Relaxed structures: LaAs

In LaAs, every As atom was replaced by P, Sb or Bi. Each began in the structure of LaAs, and the atoms and the lattice relaxed within its symmetry.

LaAs (Pm-3m), unstable to distortion according to a learned potential, relaxed in r2SCAN (VASP):
{"group": "Pm-3m", "cell": {"a": 3.742}, "sites": [["As", "1b", 0.5, 0.5, 0.5], ["La", "1a", 0, 0, 0]]}

LaAs (Pm-3m), unstable to distortion according to a learned potential, relaxed in PBEsol (GPAW):
{"group": "Pm-3m", "cell": {"a": 3.689}, "sites": [["As", "1b", 0.5, 0.5, 0.5], ["La", "1a", 0, 0, 0]]}

LaAs (Pm-3m), unstable to distortion according to a learned potential, relaxed in MS0 (VASP):
{"group": "Pm-3m", "cell": {"a": 3.727}, "sites": [["As", "1b", 0.5, 0.5, 0.5], ["La", "1a", 0, 0, 0]]}

LaP (Pm-3m), unstable to distortion according to a learned potential, relaxed in r2SCAN (VASP):
{"group": "Pm-3m", "cell": {"a": 3.647}, "sites": [["La", "1a", 0, 0, 0], ["P", "1b", 0.5, 0.5, 0.5]]}

LaP (Pm-3m), unstable to distortion according to a learned potential, relaxed in PBEsol (GPAW):
{"group": "Pm-3m", "cell": {"a": 3.592}, "sites": [["La", "1a", 0, 0, 0], ["P", "1b", 0.5, 0.5, 0.5]]}

LaP (Pm-3m), unstable to distortion according to a learned potential, relaxed in MS0 (VASP):
{"group": "Pm-3m", "cell": {"a": 3.641}, "sites": [["La", "1a", 0, 0, 0], ["P", "1b", 0.5, 0.5, 0.5]]}

LaSb (Pm-3m), unstable to distortion according to a learned potential, relaxed in r2SCAN (VASP):
{"group": "Pm-3m", "cell": {"a": 3.972}, "sites": [["La", "1a", 0, 0, 0], ["Sb", "1b", 0.5, 0.5, 0.5]]}

LaSb (Pm-3m), unstable to distortion according to a learned potential, relaxed in PBEsol (GPAW):
{"group": "Pm-3m", "cell": {"a": 3.9}, "sites": [["La", "1a", 0, 0, 0], ["Sb", "1b", 0.5, 0.5, 0.5]]}

LaSb (Pm-3m), unstable to distortion according to a learned potential, relaxed in MS0 (VASP):
{"group": "Pm-3m", "cell": {"a": 3.936}, "sites": [["La", "1a", 0, 0, 0], ["Sb", "1b", 0.5, 0.5, 0.5]]}

LaBi (Pm-3m), unstable to distortion according to a learned potential, relaxed in r2SCAN (VASP):
{"group": "Pm-3m", "cell": {"a": 4.048}, "sites": [["Bi", "1b", 0.5, 0.5, 0.5], ["La", "1a", 0, 0, 0]]}

LaBi (Pm-3m), unstable to distortion according to a learned potential, relaxed in PBEsol (GPAW):
{"group": "Pm-3m", "cell": {"a": 3.982}, "sites": [["Bi", "1b", 0.5, 0.5, 0.5], ["La", "1a", 0, 0, 0]]}

LaBi (Pm-3m), unstable to distortion according to a learned potential, relaxed in MS0 (VASP):
{"group": "Pm-3m", "cell": {"a": 4.011}, "sites": [["Bi", "1b", 0.5, 0.5, 0.5], ["La", "1a", 0, 0, 0]]}

LaSb (Pm-3m), held on the lattice of LaAs, relaxed in r2SCAN (VASP):
{"group": "Pm-3m", "cell": {"a": 3.742}, "sites": [["La", "1a", 0, 0, 0], ["Sb", "1b", 0.5, 0.5, 0.5]]}

LaSb (Pm-3m), held on the lattice of LaAs, relaxed in PBEsol (GPAW):
{"group": "Pm-3m", "cell": {"a": 3.689}, "sites": [["La", "1a", 0, 0, 0], ["Sb", "1b", 0.5, 0.5, 0.5]]}

LaSb (Pm-3m), held on the lattice of LaAs, relaxed in MS0 (VASP):
{"group": "Pm-3m", "cell": {"a": 3.727}, "sites": [["La", "1a", 0, 0, 0], ["Sb", "1b", 0.5, 0.5, 0.5]]}
